Crystal record: Ti4TaMo2Al9 (Pmmm)

Ti4TaMo2Al9 was built from Ti4TaNb2Al9 (Pmmm; itself made from Ti4Nb3Al9 by substitution) by replacing Nb by Mo.

VASP relaxed the cell in LDA, with PBE PAW potentials (Al, Ti_sv, Mo_sv, Ta_pv), a 450 eV cutoff, Gaussian smearing of 0.1 eV. That geometry also served for r2SCAN+rVV10 (VASP). A copy was also relaxed with the machine-learned potential MACE-MPA-0.

Computing times, on virtual CPUs of a shared server
Method | k-points | One run
LDA (VASP) | 6×6×4 | 2.4 min on 6 CPUs
r2SCAN+rVV10 (VASP) | 6×6×4 | 5.8 min on 8 CPUs
MACE-MPA-0 | n/a | under 1 s on 1 CPU
One run is the wall time to compute the 16-atom cell from scratch, at fixed geometry with those k-points, plus any analysis of its bands, orbitals and charges, which differs between methods.

The density of states is a broadened average over interpolated bands, and can be 20% or more from the value at the Fermi level itself.

Property | Method and value
Formation energy (eV/atom) | LDA gives −0.332, MACE-MPA-0 gives −0.336
Volume per atom (Å³) | LDA gives 15.13, MACE-MPA-0 gives 15.75
Bulk modulus (GPa) | MACE-MPA-0 gives 158
Density of states within 0.4 eV of E_F (states/eV per atom) | LDA gives 0.62, r2SCAN+rVV10 gives 0.55

It has no band gap in LDA, and the states at the Fermi level are mainly Ti d and Mo d.

At 0 K, MACE-MPA-0 finds no imaginary vibration in a supercell of 64 atoms.

The crystal is orthorhombic, Pmmm (No. 47), with a = 5.495 Å, b = 5.500 Å, c = 8.011 Å. Its sites are Al 1h (1/2, 1/2, 1/2), 8A (0.247, 1/4, 0.252); Ti 1f (1/2, 1/2, 0), 1a (0, 0, 0), 1g (0, 1/2, 1/2), 1d (1/2, 0, 1/2); Mo 1c (0, 0, 1/2), 1e (0, 1/2, 0); Ta 1b (1/2, 0, 0).